Relaxed structures: C22H24S2

Hydrostatic pressure was applied to C22H24S2. The atoms and the lattice relaxed at each pressure.

C22H24S2 (P-1), relaxed in r2SCAN+rVV10 (our DFT code):
{"group": "P-1", "cell": {"a": 4.442, "b": 7.573, "c": 13.108, "alpha": 87.82, "beta": 81.91, "gamma": 83.24}, "sites": [["C", "2i", 0.0105, 0.1658, 0.6194], ["C", "2i", 0.0515, 0.4951, 0.7057], ["C", "2i", 0.1405, 0.6219, 0.245], ["C", "2i", 0.1654, 0.7864, 0.2874], ["C", "2i", 0.1987, 0.0377, 0.1575], ["C", "2i", 0.2043, 0.2826, 0.5693], ["C", "2i", 0.2197, 0.2976, 0.0306], ["C", "2i", 0.2264, 0.4496, 0.6111], ["C", "2i", 0.3678, 0.9137, 0.2309], ["C", "2i", 0.3921, 0.1753, 0.103], ["C", "2i", 0.4347, 0.5446, 0.544], ["H", "2i", 0.0042, 0.9619, 0.4133], ["H", "2i", 0.0102, 0.8956, 0.799], ["H", "2i", 0.0195, 0.3741, 0.0727], ["H", "2i", 0.065, 0.6225, 0.7388], ["H", "2i", 0.1209, 0.9584, 0.1001], ["H", "2i", 0.1383, 0.2219, 0.9727], ["H", "2i", 0.2791, 0.5861, 0.1721], ["H", "2i", 0.3635, 0.3921, 0.9894], ["H", "2i", 0.3999, 0.8929, 0.9399], ["H", "2i", 0.4307, 0.1602, 0.8123], ["H", "2i", 0.4515, 0.9937, 0.2863], ["H", "2i", 0.4691, 0.2542, 0.1609], ["S", "2i", 0.4398, 0.248, 0.4516]]}

C22H24S2 (P-1), at 1.5 GPa, relaxed in r2SCAN+rVV10 (our DFT code):
{"group": "P-1", "cell": {"a": 4.248, "b": 7.611, "c": 12.304, "alpha": 89.49, "beta": 84.27, "gamma": 85.26}, "sites": [["C", "2i", 0.0003, 0.8386, 0.3789], ["C", "2i", 0.048, 0.4924, 0.7146], ["C", "2i", 0.149, 0.6258, 0.235], ["C", "2i", 0.1767, 0.7911, 0.2809], ["C", "2i", 0.1913, 0.0518, 0.1559], ["C", "2i", 0.1964, 0.28, 0.5694], ["C", "2i", 0.2007, 0.3105, 0.0268], ["C", "2i", 0.2227, 0.4474, 0.6152], ["C", "2i", 0.3823, 0.9197, 0.2226], ["C", "2i", 0.3903, 0.1888, 0.099], ["C", "2i", 0.4354, 0.5441, 0.5466], ["H", "2i", 0.0038, 0.3845, 0.0741], ["H", "2i", 0.0047, 0.8837, 0.7902], ["H", "2i", 0.0157, 0.9678, 0.4134], ["H", "2i", 0.0651, 0.6205, 0.7501], ["H", "2i", 0.0787, 0.9813, 0.095], ["H", "2i", 0.0992, 0.2368, 0.965], ["H", "2i", 0.2893, 0.5907, 0.1586], ["H", "2i", 0.3466, 0.4054, 0.9835], ["H", "2i", 0.4059, 0.878, 0.9497], ["H", "2i", 0.4291, 0.1512, 0.8307], ["H", "2i", 0.4887, 0.2659, 0.1606], ["H", "2i", 0.4983, 0.9913, 0.2817], ["S", "2i", 0.4314, 0.2482, 0.4453]]}

C22H24S2 (P-1), at 3 GPa, relaxed in HSE06+D3 (VASP):
{"group": "P-1", "cell": {"a": 4.195, "b": 7.565, "c": 12.08, "alpha": 90.32, "beta": 95.15, "gamma": 93.83}, "sites": [["C", "2i", 0.0012, 0.8429, 0.3783], ["C", "2i", 0.0512, 0.5093, 0.2822], ["C", "2i", 0.1463, 0.3711, 0.7682], ["C", "2i", 0.1749, 0.2045, 0.721], ["C", "2i", 0.1911, 0.9425, 0.8453], ["C", "2i", 0.1973, 0.7224, 0.4307], ["C", "2i", 0.2035, 0.6881, 0.9774], ["C", "2i", 0.2248, 0.5542, 0.383], ["C", "2i", 0.3825, 0.0753, 0.7796], ["C", "2i", 0.3932, 0.8061, 0.9031], ["C", "2i", 0.4373, 0.4554, 0.4526], ["H", "2i", 0.0012, 0.1228, 0.2106], ["H", "2i", 0.0034, 0.6146, 0.9306], ["H", "2i", 0.0137, 0.0266, 0.5864], ["H", "2i", 0.0698, 0.3804, 0.2454], ["H", "2i", 0.0702, 0.0127, 0.9069], ["H", "2i", 0.1027, 0.7645, 0.0408], ["H", "2i", 0.2867, 0.4062, 0.8456], ["H", "2i", 0.3504, 0.5922, 0.0207], ["H", "2i", 0.4023, 0.1265, 0.0481], ["H", "2i", 0.4325, 0.8531, 0.1654], ["H", "2i", 0.4932, 0.9952, 0.2805], ["H", "2i", 0.4943, 0.7263, 0.8407], ["S", "2i", 0.4281, 0.7529, 0.5562]]}

C22H24S2 (P-1), at 3 GPa, relaxed in r2SCAN+D3(BJ) (our DFT code):
{"group": "P-1", "cell": {"a": 4.136, "b": 7.569, "c": 12.029, "alpha": 90.61, "beta": 94.74, "gamma": 94.23}, "sites": [["C", "2i", 0.0056, 0.1588, 0.6211], ["C", "2i", 0.0494, 0.5075, 0.2812], ["C", "2i", 0.1504, 0.3738, 0.7693], ["C", "2i", 0.1814, 0.2073, 0.7213], ["C", "2i", 0.1883, 0.9443, 0.8447], ["C", "2i", 0.1927, 0.7218, 0.4312], ["C", "2i", 0.196, 0.6875, 0.9754], ["C", "2i", 0.2227, 0.5532, 0.3828], ["C", "2i", 0.3884, 0.0781, 0.7802], ["C", "2i", 0.3907, 0.8069, 0.9013], ["C", "2i", 0.4367, 0.4555, 0.452], ["H", "2i", 0.0059, 0.3863, 0.072], ["H", "2i", 0.0068, 0.1198, 0.212], ["H", "2i", 0.0227, 0.0284, 0.5854], ["H", "2i", 0.0655, 0.0135, 0.9073], ["H", "2i", 0.0697, 0.3785, 0.2443], ["H", "2i", 0.0924, 0.7631, 0.0393], ["H", "2i", 0.2905, 0.4092, 0.8473], ["H", "2i", 0.3443, 0.5922, 0.0183], ["H", "2i", 0.4016, 0.1261, 0.0493], ["H", "2i", 0.4254, 0.8509, 0.1636], ["H", "2i", 0.4841, 0.9922, 0.2802], ["H", "2i", 0.4928, 0.7281, 0.8378], ["S", "2i", 0.4256, 0.7533, 0.5584]]}

C22H24S2 (P-1), at 3 GPa, relaxed in r2SCAN+rVV10 (our DFT code):
{"group": "P-1", "cell": {"a": 4.135, "b": 7.579, "c": 11.975, "alpha": 90.61, "beta": 94.56, "gamma": 94.07}, "sites": [["C", "2i", 0.0061, 0.1588, 0.6211], ["C", "2i", 0.046, 0.5069, 0.2815], ["C", "2i", 0.1541, 0.3743, 0.7692], ["C", "2i", 0.1832, 0.2074, 0.7213], ["C", "2i", 0.1892, 0.9436, 0.8442], ["C", "2i", 0.192, 0.7216, 0.4312], ["C", "2i", 0.1942, 0.6872, 0.9757], ["C", "2i", 0.2207, 0.553, 0.383], ["C", "2i", 0.3904, 0.0781, 0.7803], ["C", "2i", 0.3911, 0.8066, 0.9018], ["C", "2i", 0.4359, 0.4555, 0.452], ["H", "2i", 0.0028, 0.1205, 0.2138], ["H", "2i", 0.0065, 0.3864, 0.0724], ["H", "2i", 0.0214, 0.0278, 0.5858], ["H", "2i", 0.0626, 0.0122, 0.9067], ["H", "2i", 0.0652, 0.3774, 0.2449], ["H", "2i", 0.0886, 0.763, 0.0397], ["H", "2i", 0.2958, 0.41, 0.8471], ["H", "2i", 0.3419, 0.5919, 0.0193], ["H", "2i", 0.403, 0.1261, 0.0481], ["H", "2i", 0.4256, 0.8511, 0.1624], ["H", "2i", 0.4797, 0.9918, 0.2802], ["H", "2i", 0.4958, 0.7276, 0.8383], ["S", "2i", 0.4265, 0.7533, 0.5584]]}
